Relaxed structures: Sb2I2F11

In Sb2I2F11, every Sb atom was replaced by As or Ta. Each began in the structure of Sb2I2F11, and the atoms and the lattice relaxed within its symmetry.

Sb2I2F11 (C2), relaxed in r2SCAN+D3(BJ) (VASP) (doubtful):
{"group": "C2", "cell": {"a": 13.122, "b": 8.479, "c": 4.899, "beta": 108.76}, "sites": [["F", "2b", 0, 0.5307, 0.5], ["F", "4c", 0.0954, 0.3135, 0.2711], ["F", "4c", 0.1073, 0.6204, 0.1477], ["F", "4c", 0.1839, 0.3759, 0.8196], ["F", "4c", 0.1882, 0.6791, 0.7047], ["F", "4c", 0.2061, 0.9781, 0.5312], ["I", "4c", 0.0638, 0.9892, 0.8404], ["Sb", "4c", 0.1511, 0.4963, 0.4805]]}

Sb2I2F11 (C2), relaxed in rev-vdW-DF2 (Quantum ESPRESSO):
{"group": "C2", "cell": {"a": 13.257, "b": 8.557, "c": 5.056, "beta": 108.33}, "sites": [["F", "2b", 0, 0.5294, 0.5], ["F", "4c", 0.0958, 0.318, 0.2545], ["F", "4c", 0.1087, 0.6295, 0.1602], ["F", "4c", 0.1838, 0.3663, 0.798], ["F", "4c", 0.1897, 0.674, 0.7124], ["F", "4c", 0.2045, 0.9801, 0.54], ["I", "4c", 0.0632, 0.989, 0.8413], ["Sb", "4c", 0.1522, 0.4963, 0.4759]]}

Sb2I2F11 (C2), relaxed in vdW-DF2 (SIESTA):
{"group": "C2", "cell": {"a": 13.482, "b": 8.487, "c": 5.275, "beta": 108.04}, "sites": [["F", "2b", 0, 0.5501, 0.5], ["F", "4c", 0.0899, 0.3199, 0.2437], ["F", "4c", 0.1152, 0.6424, 0.1753], ["F", "4c", 0.1764, 0.3521, 0.7817], ["F", "4c", 0.1976, 0.6708, 0.7303], ["F", "4c", 0.2018, 0.9734, 0.537], ["I", "4c", 0.0685, 0.9883, 0.8545], ["Sb", "4c", 0.1533, 0.4961, 0.477]]}

As2I2F11 (C2), relaxed in rev-vdW-DF2 (Quantum ESPRESSO):
{"group": "C2", "cell": {"a": 12.673, "b": 8.392, "c": 4.996, "beta": 108.52}, "sites": [["As", "4c", 0.1491, 0.4971, 0.4863], ["F", "2b", 0, 0.5539, 0.5], ["F", "4c", 0.0878, 0.3382, 0.2622], ["F", "4c", 0.1178, 0.6294, 0.1989], ["F", "4c", 0.1668, 0.3698, 0.7783], ["F", "4c", 0.1952, 0.6577, 0.7223], ["F", "4c", 0.2136, 0.9613, 0.524], ["I", "4c", 0.0658, 0.9873, 0.839]]}

As2I2F11 (C2), relaxed in vdW-DF2 (SIESTA):
{"group": "C2", "cell": {"a": 12.886, "b": 8.336, "c": 5.203, "beta": 107.48}, "sites": [["As", "4c", 0.1499, 0.4969, 0.4839], ["F", "2b", 0, 0.5676, 0.5], ["F", "4c", 0.086, 0.3412, 0.2511], ["F", "4c", 0.1251, 0.6401, 0.2124], ["F", "4c", 0.16, 0.3585, 0.7583], ["F", "4c", 0.1982, 0.6545, 0.7304], ["F", "4c", 0.2121, 0.9562, 0.5254], ["I", "4c", 0.0718, 0.9868, 0.8523]]}

Ta2I2F11 (C2), relaxed in rev-vdW-DF2 (Quantum ESPRESSO):
{"group": "C2", "cell": {"a": 13.35, "b": 8.486, "c": 5.093, "beta": 107.85}, "sites": [["F", "2b", 0, 0.5085, 0.5], ["F", "4c", 0.1018, 0.3074, 0.2741], ["F", "4c", 0.1044, 0.6197, 0.1494], ["F", "4c", 0.173, 0.6831, 0.6863], ["F", "4c", 0.1905, 0.3762, 0.8066], ["F", "4c", 0.2082, 0.9913, 0.5437], ["I", "4c", 0.0617, 0.9902, 0.8402], ["Ta", "4c", 0.1518, 0.4957, 0.4729]]}
